Relaxed structures: Cu4Sn3Bi

In Cu4Sn3Bi, one Bi atom in 4 was replaced by Cd, Sb or Pb. All runs used one cell of 32 atoms, in which the atoms and the lattice relaxed.

Cu4Sn3Bi (Pmm2), relaxed in HSEsol:
{"group": "Pmm2", "cell": {"a": 4.163, "b": 5.03, "c": 7.231}, "sites": [["Bi", "1b", 0, 0.5, 0.6672], ["Cu", "2g", 0, 0.2489, 0.0052], ["Cu", "2h", 0.5, 0.246, 0.4943], ["Sn", "1a", 0, 0, 0.3306], ["Sn", "1c", 0.5, 0, 0.8375], ["Sn", "1d", 0.5, 0.5, 0.1656]]}

Cd substituting for Bi in Cu4Sn3Bi (Pmm2), 1 in 4, relaxed in r2SCAN:
{"group": "Fmm2", "cell": {"a": 10.083, "b": 16.728, "c": 14.476}, "sites": [["Bi", "4a", 0, 0, 0.9174], ["Bi", "8c", 0, 0.2494, 0.4167], ["Cd", "4a", 0, 0, 0.4148], ["Cu", "8d", 0.1251, 0, 0.246], ["Cu", "8d", 0.1258, 0, 0.7481], ["Cu", "16e", 0.1262, 0.2475, 0.7475], ["Cu", "16e", 0.1263, 0.1237, 0.5011], ["Cu", "16e", 0.1274, 0.1249, 0.0047], ["Sn", "8b", 0.25, 0.25, 0.0845], ["Sn", "8c", 0, 0.1237, 0.6652], ["Sn", "8c", 0, 0.1256, 0.1696], ["Sn", "8d", 0.2434, 0, 0.5832], ["Sn", "16e", 0.2442, 0.1233, 0.332]]}

Cd substituting for Bi in Cu4Sn3Bi (Pmm2), 1 in 4, relaxed in PBEsol:
{"group": "Fmm2", "cell": {"a": 9.998, "b": 16.645, "c": 14.403}, "sites": [["Bi", "4a", 0, 0, 0.9173], ["Bi", "8c", 0, 0.2495, 0.4167], ["Cd", "4a", 0, 0, 0.4147], ["Cu", "8d", 0.1249, 0, 0.2468], ["Cu", "8d", 0.1259, 0, 0.7479], ["Cu", "16e", 0.1259, 0.1233, 0.5011], ["Cu", "16e", 0.1262, 0.2478, 0.7474], ["Cu", "16e", 0.1273, 0.1251, 0.0044], ["Sn", "8b", 0.25, 0.25, 0.084], ["Sn", "8c", 0, 0.1239, 0.6657], ["Sn", "8c", 0, 0.1255, 0.1693], ["Sn", "8d", 0.2448, 0, 0.5832], ["Sn", "16e", 0.245, 0.1234, 0.3323]]}

Cd substituting for Bi in Cu4Sn3Bi (Pmm2), 1 in 4, relaxed in HSE06:
{"group": "Fmm2", "cell": {"a": 10.166, "b": 16.805, "c": 14.54}, "sites": [["Bi", "4a", 0, 0, 0.9175], ["Bi", "8c", 0, 0.249, 0.4166], ["Cd", "4a", 0, 0, 0.4145], ["Cu", "8d", 0.1253, 0, 0.2454], ["Cu", "8d", 0.1256, 0, 0.7488], ["Cu", "16e", 0.1261, 0.2469, 0.7478], ["Cu", "16e", 0.1265, 0.1242, 0.501], ["Cu", "16e", 0.1268, 0.1249, 0.0044], ["Sn", "8b", 0.25, 0.25, 0.0847], ["Sn", "8c", 0, 0.1234, 0.6647], ["Sn", "8c", 0, 0.126, 0.17], ["Sn", "8d", 0.2428, 0, 0.5831], ["Sn", "16e", 0.2439, 0.1234, 0.3321]]}

Cd substituting for Bi in Cu4Sn3Bi (Pmm2), 1 in 4, relaxed in HSEsol:
{"group": "Fmm2", "cell": {"a": 10.037, "b": 16.573, "c": 14.361}, "sites": [["Bi", "4a", 0, 0, 0.9173], ["Bi", "8c", 0, 0.249, 0.4165], ["Cd", "4a", 0, 0, 0.4145], ["Cu", "8d", 0.1253, 0, 0.2457], ["Cu", "8d", 0.1255, 0, 0.7488], ["Cu", "16e", 0.1261, 0.247, 0.7478], ["Cu", "16e", 0.1265, 0.124, 0.5009], ["Cu", "16e", 0.1267, 0.1249, 0.0044], ["Sn", "8b", 0.25, 0.25, 0.0847], ["Sn", "8c", 0, 0.1234, 0.6645], ["Sn", "8c", 0, 0.1259, 0.1699], ["Sn", "8d", 0.243, 0, 0.5833], ["Sn", "16e", 0.244, 0.1233, 0.3323]]}

Sb substituting for Bi in Cu4Sn3Bi (Pmm2), 1 in 4, relaxed in r2SCAN:
{"group": "Fmm2", "cell": {"a": 10.094, "b": 16.763, "c": 14.533}, "sites": [["Bi", "4a", 0, 0, 0.9162], ["Bi", "8c", 0, 0.2496, 0.4165], ["Cu", "8d", 0.1241, 0, 0.2529], ["Cu", "8d", 0.126, 0, 0.7471], ["Cu", "16e", 0.1257, 0.2497, 0.2461], ["Cu", "16e", 0.1258, 0.1211, 0.5009], ["Cu", "16e", 0.1279, 0.125, 0.0033], ["Sb", "4a", 0, 0, 0.4172], ["Sn", "8b", 0.25, 0.25, 0.0829], ["Sn", "8c", 0, 0.124, 0.1675], ["Sn", "8c", 0, 0.125, 0.6665], ["Sn", "8d", 0.247, 0, 0.0869], ["Sn", "16e", 0.2489, 0.1254, 0.8311]]}

Sb substituting for Bi in Cu4Sn3Bi (Pmm2), 1 in 4, relaxed in PBEsol:
{"group": "Fmm2", "cell": {"a": 10.005, "b": 16.678, "c": 14.458}, "sites": [["Bi", "4a", 0, 0, 0.9163], ["Bi", "8c", 0, 0.2495, 0.4165], ["Cu", "8d", 0.1242, 0, 0.2529], ["Cu", "8d", 0.1259, 0, 0.7471], ["Cu", "16e", 0.1256, 0.2498, 0.2461], ["Cu", "16e", 0.1258, 0.1211, 0.5009], ["Cu", "16e", 0.1275, 0.125, 0.0033], ["Sb", "4a", 0, 0, 0.4172], ["Sn", "8b", 0.25, 0.25, 0.0827], ["Sn", "8c", 0, 0.124, 0.1677], ["Sn", "8c", 0, 0.125, 0.6664], ["Sn", "8d", 0.2471, 0, 0.0866], ["Sn", "16e", 0.2489, 0.1254, 0.8314]]}

Sb substituting for Bi in Cu4Sn3Bi (Pmm2), 1 in 4, relaxed in HSE06:
{"group": "Fmm2", "cell": {"a": 10.187, "b": 16.809, "c": 14.597}, "sites": [["Bi", "4a", 0, 0, 0.916], ["Bi", "8c", 0, 0.2497, 0.4165], ["Cu", "8d", 0.124, 0, 0.2538], ["Cu", "8d", 0.1259, 0, 0.7472], ["Cu", "16e", 0.1255, 0.121, 0.5007], ["Cu", "16e", 0.1255, 0.2494, 0.2462], ["Cu", "16e", 0.1275, 0.125, 0.0028], ["Sb", "4a", 0, 0, 0.4174], ["Sn", "8b", 0.25, 0.25, 0.0824], ["Sn", "8c", 0, 0.1237, 0.1673], ["Sn", "8c", 0, 0.1252, 0.6667], ["Sn", "8d", 0.2462, 0, 0.0872], ["Sn", "16e", 0.2484, 0.1256, 0.8313]]}

Sb substituting for Bi in Cu4Sn3Bi (Pmm2), 1 in 4, relaxed in HSEsol:
{"group": "Fmm2", "cell": {"a": 10.048, "b": 16.614, "c": 14.411}, "sites": [["Bi", "4a", 0, 0, 0.916], ["Bi", "8c", 0, 0.2496, 0.4165], ["Cu", "8d", 0.124, 0, 0.2534], ["Cu", "8d", 0.1258, 0, 0.7473], ["Cu", "16e", 0.1256, 0.2495, 0.2463], ["Cu", "16e", 0.1256, 0.1212, 0.5008], ["Cu", "16e", 0.1274, 0.125, 0.0028], ["Sb", "4a", 0, 0, 0.4173], ["Sn", "8b", 0.25, 0.25, 0.0827], ["Sn", "8c", 0, 0.1239, 0.1674], ["Sn", "8c", 0, 0.1251, 0.6666], ["Sn", "8d", 0.2465, 0, 0.087], ["Sn", "16e", 0.2487, 0.1255, 0.8313]]}

Pb substituting for Bi in Cu4Sn3Bi (Pmm2), 1 in 4, relaxed in r2SCAN:
{"group": "Fmm2", "cell": {"a": 10.105, "b": 16.794, "c": 14.564}, "sites": [["Bi", "4a", 0, 0, 0.9169], ["Bi", "8c", 0, 0.2498, 0.4164], ["Cu", "8d", 0.1257, 0, 0.7474], ["Cu", "8d", 0.1258, 0, 0.2459], ["Cu", "16e", 0.1259, 0.249, 0.7471], ["Cu", "16e", 0.1273, 0.125, 0.0038], ["Cu", "16e", 0.1274, 0.1251, 0.5029], ["Pb", "4a", 0, 0, 0.4156], ["Sn", "8b", 0.25, 0.25, 0.0847], ["Sn", "8c", 0, 0.1244, 0.6666], ["Sn", "8c", 0, 0.1253, 0.1682], ["Sn", "8d", 0.2481, 0, 0.5841], ["Sn", "16e", 0.2488, 0.1246, 0.3313]]}

Pb substituting for Bi in Cu4Sn3Bi (Pmm2), 1 in 4, relaxed in PBEsol:
{"group": "Fmm2", "cell": {"a": 10.017, "b": 16.713, "c": 14.491}, "sites": [["Bi", "4a", 0, 0, 0.9169], ["Bi", "8c", 0, 0.2498, 0.4163], ["Cu", "8d", 0.1257, 0, 0.2461], ["Cu", "8d", 0.1257, 0, 0.7474], ["Cu", "16e", 0.1258, 0.2492, 0.7471], ["Cu", "16e", 0.1271, 0.125, 0.503], ["Cu", "16e", 0.1271, 0.125, 0.0036], ["Pb", "4a", 0, 0, 0.4156], ["Sn", "8b", 0.25, 0.25, 0.0843], ["Sn", "8c", 0, 0.1245, 0.6669], ["Sn", "8c", 0, 0.1252, 0.168], ["Sn", "8d", 0.2484, 0, 0.5839], ["Sn", "16e", 0.2489, 0.1247, 0.3317]]}

Pb substituting for Bi in Cu4Sn3Bi (Pmm2), 1 in 4, relaxed in HSE06:
{"group": "Fmm2", "cell": {"a": 10.197, "b": 16.846, "c": 14.635}, "sites": [["Bi", "4a", 0, 0, 0.917], ["Bi", "8c", 0, 0.2496, 0.4162], ["Cu", "8d", 0.1255, 0, 0.7481], ["Cu", "8d", 0.1259, 0, 0.2455], ["Cu", "16e", 0.1257, 0.2487, 0.7475], ["Cu", "16e", 0.1269, 0.125, 0.0035], ["Cu", "16e", 0.1273, 0.1254, 0.5026], ["Pb", "4a", 0, 0, 0.4152], ["Sn", "8b", 0.25, 0.25, 0.0848], ["Sn", "8c", 0, 0.1241, 0.6662], ["Sn", "8c", 0, 0.1256, 0.1684], ["Sn", "8d", 0.2473, 0, 0.584], ["Sn", "16e", 0.2484, 0.1246, 0.3317]]}

Pb substituting for Bi in Cu4Sn3Bi (Pmm2), 1 in 4, relaxed in HSEsol:
{"group": "Fmm2", "cell": {"a": 10.063, "b": 16.614, "c": 14.462}, "sites": [["Bi", "4a", 0, 0, 0.9166], ["Bi", "8c", 0, 0.2496, 0.416], ["Cu", "8d", 0.1255, 0, 0.7478], ["Cu", "8d", 0.1258, 0, 0.246], ["Cu", "16e", 0.1257, 0.2489, 0.7474], ["Cu", "16e", 0.1269, 0.125, 0.0034], ["Cu", "16e", 0.1272, 0.1251, 0.5027], ["Pb", "4a", 0, 0, 0.4152], ["Sn", "8b", 0.25, 0.25, 0.0848], ["Sn", "8c", 0, 0.1243, 0.6662], ["Sn", "8c", 0, 0.1254, 0.168], ["Sn", "8d", 0.2481, 0, 0.5844], ["Sn", "16e", 0.2486, 0.1246, 0.3319]]}
